ErCrTeO6 (P-31c)

The starting structure is Materials Project mp-1105511.

Method
VASP relaxed the atoms and the lattice in PBE+U, with PBE PAW potentials (O, Cr_pv, Te, Er_3), a 520 eV cutoff, Gaussian smearing of 0.05 eV, U = 3.7 eV on Cr d and 5×5×3 k-points along the computed cell's own vectors. r2SCAN was run once at that geometry, with no U, from the same starting spins. Its potential for Cr has the 3p shell in the core. The spins are collinear and spin–orbit coupling is left out, so no moment has an orbital part. An atom's moment is the part within a sphere round it, so the atoms' moments needn't add up to the cell's. In a test, such moments on V to Ni lay typically 0.2 to 0.4 μB from measured ordered moments. In a test, a search of spin orders like the one below ended with antiparallel spins for three in four known antiferromagnets, and with parallel ones for seven in eight ferromagnets.

Computing times, on virtual CPUs of a shared Intel Xeon server
Method | k-points | Work | Runs | Total CPU time
PBE+U (VASP) | 5×5×3 | 1 cell of 18 atoms, relaxed | 3 | 32 min
r2SCAN (VASP) | 5×5×3 | 1 cell of 18 atoms, fixed geometry | 1 | 22 min
A total includes any relaxation, mostly from another method's geometry, and further runs for band edges, spin states, other properties or references, whose cells and meshes can differ.

The 4f electrons of Er are frozen in the core, as in Er³⁺, so no computed moment includes theirs. By Hund's rules the free ion has 9 μB, from spin and orbit together, and a crystal's field can lower that. The PBE+U formation energy is against the pure elements, each relaxed by the same method but with no U on Cr. It includes the fitted corrections of Wang et al. (2021) that the Materials Project uses: −0.687 eV for each O and −1.999 eV for each Cr. In a test on known compounds, such values lay typically 0.05 eV per atom from measured enthalpies, and over 0.18 in one case of ten. It doesn't show whether the crystal is stable against other compounds.

Structure
The crystal is trigonal, P-31c (No. 163), with a = 5.176 Å, c = 9.698 Å. These and the sites are of the conventional cell, and the computed one has 18 atoms.

Element | Site | Position | Spin moment in PBE+U, without the 4f electrons of Er (μB) | Spin moment in r2SCAN, without the 4f electrons of Er (μB)
O | 12i | 0.3627, 0.0096, 0.3615 | −0.01 | 0.00
Cr | 2c | 1/3, 2/3, 1/4 | 2.92 | 2.85
Te | 2d | 2/3, 1/3, 1/4 | 0.02 | 0.03
Er | 2b | 0, 0, 0 | 0.01 | 0.01

Results
Net spin moment of the 18-atom cell, without the 4f electrons of Er: PBE+U gives 6.00 μB, r2SCAN gives 6.00 μB
Formation energy: PBE+U gives −2.550 eV/atom
Volume: PBE+U gives 12.50 Å³ per atom

In PBE+U the state given has parallel spins, and a gap at the computed k-points. Its spins started with sizes of 4 μB on Cr. The crystal was first relaxed from a start with parallel spins, and one other pattern of signs was then tried at that geometry. The first state is the one given. The other had antiparallel spins that cancel, and lay within 1 meV per atom of Cr of it, above or below. So small a difference leaves the true order open. The relaxation kept the symmetry of the atoms and their starting spins. Any distortions of under 0.02 Å were then averaged out.